Relaxed structures: Ti2SiGeO8

Biaxial strain was applied to Ti2SiGeO8 in the (001) plane. Positive strain is tensile. Indices refer to the conventional cell of the ordered crystal (Immm). The atoms and the rest of the lattice relaxed, so that the only stress is the imposed one.

Ti2SiGeO8 (Immm), +0.5% biaxial strain in the (001) plane, relaxed in r2SCAN (our DFT code):
{"group": "Immm", "cell": {"a": 5.716, "b": 6.337, "c": 6.338}, "sites": [["Ge", "2a", 0, 0, 0], ["O", "4i", 0, 0, 0.2974], ["O", "4j", 0, 0.5, 0.2068], ["O", "8n", 0.2367, 0.3141, 0.5], ["Si", "2b", 0, 0.5, 0.5], ["Ti", "4f", 0.2494, 0.5, 0]]}

Ti2SiGeO8 (Immm), +0.5% biaxial strain in the (001) plane, relaxed in PBEsol (VASP):
{"group": "Immm", "cell": {"a": 5.716, "b": 6.342, "c": 6.352}, "sites": [["Ge", "2a", 0, 0, 0], ["O", "4i", 0, 0, 0.2982], ["O", "4j", 0, 0.5, 0.2063], ["O", "8n", 0.2364, 0.3133, 0.5], ["Si", "2b", 0, 0.5, 0.5], ["Ti", "4f", 0.2492, 0.5, 0]]}

Ti2SiGeO8 (Immm), +1% biaxial strain in the (001) plane, relaxed in r2SCAN (our DFT code):
{"group": "Immm", "cell": {"a": 5.744, "b": 6.329, "c": 6.37}, "sites": [["Ge", "2a", 0, 0, 0], ["O", "4i", 0, 0, 0.2975], ["O", "4j", 0, 0.5, 0.2061], ["O", "8n", 0.2365, 0.3143, 0.5], ["Si", "2b", 0, 0.5, 0.5], ["Ti", "4f", 0.2494, 0.5, 0]]}

Ti2SiGeO8 (Immm), +1% biaxial strain in the (001) plane, relaxed in PBEsol (VASP):
{"group": "Immm", "cell": {"a": 5.745, "b": 6.335, "c": 6.384}, "sites": [["Ge", "2a", 0, 0, 0], ["O", "4i", 0, 0, 0.2984], ["O", "4j", 0, 0.5, 0.2056], ["O", "8n", 0.2362, 0.3135, 0.5], ["Si", "2b", 0, 0.5, 0.5], ["Ti", "4f", 0.2493, 0.5, 0]]}

Ti2SiGeO8 (Immm), +1.5% biaxial strain in the (001) plane, relaxed in r2SCAN (our DFT code):
{"group": "Immm", "cell": {"a": 5.773, "b": 6.322, "c": 6.401}, "sites": [["Ge", "2a", 0, 0, 0], ["O", "4i", 0, 0, 0.2976], ["O", "4j", 0, 0.5, 0.2053], ["O", "8n", 0.2361, 0.3145, 0.5], ["Si", "2b", 0, 0.5, 0.5], ["Ti", "4f", 0.2494, 0.5, 0]]}

Ti2SiGeO8 (Immm), +1.5% biaxial strain in the (001) plane, relaxed in PBEsol (VASP):
{"group": "Immm", "cell": {"a": 5.773, "b": 6.329, "c": 6.415}, "sites": [["Ge", "2a", 0, 0, 0], ["O", "4i", 0, 0, 0.2986], ["O", "4j", 0, 0.5, 0.2049], ["O", "8n", 0.2359, 0.3137, 0.5], ["Si", "2b", 0, 0.5, 0.5], ["Ti", "4f", 0.2493, 0.5, 0]]}

Ti2SiGeO8 (Immm), +1.5% biaxial strain in the (001) plane, other dimensions held, relaxed in r2SCAN (our DFT code):
{"group": "Immm", "cell": {"a": 5.773, "b": 6.344, "c": 6.401}, "sites": [["Ge", "2a", 0, 0, 0], ["O", "4i", 0, 0, 0.2978], ["O", "4j", 0, 0.5, 0.2053], ["O", "8n", 0.2362, 0.3146, 0.5], ["Si", "2b", 0, 0.5, 0.5], ["Ti", "4f", 0.2495, 0.5, 0]]}

Ti2SiGeO8 (Immm), +1.5% biaxial strain in the (001) plane, other dimensions held, relaxed in PBEsol (VASP):
{"group": "Immm", "cell": {"a": 5.773, "b": 6.345, "c": 6.415}, "sites": [["Ge", "2a", 0, 0, 0], ["O", "4i", 0, 0, 0.2988], ["O", "4j", 0, 0.5, 0.2048], ["O", "8n", 0.2359, 0.3138, 0.5], ["Si", "2b", 0, 0.5, 0.5], ["Ti", "4f", 0.2493, 0.5, 0]]}
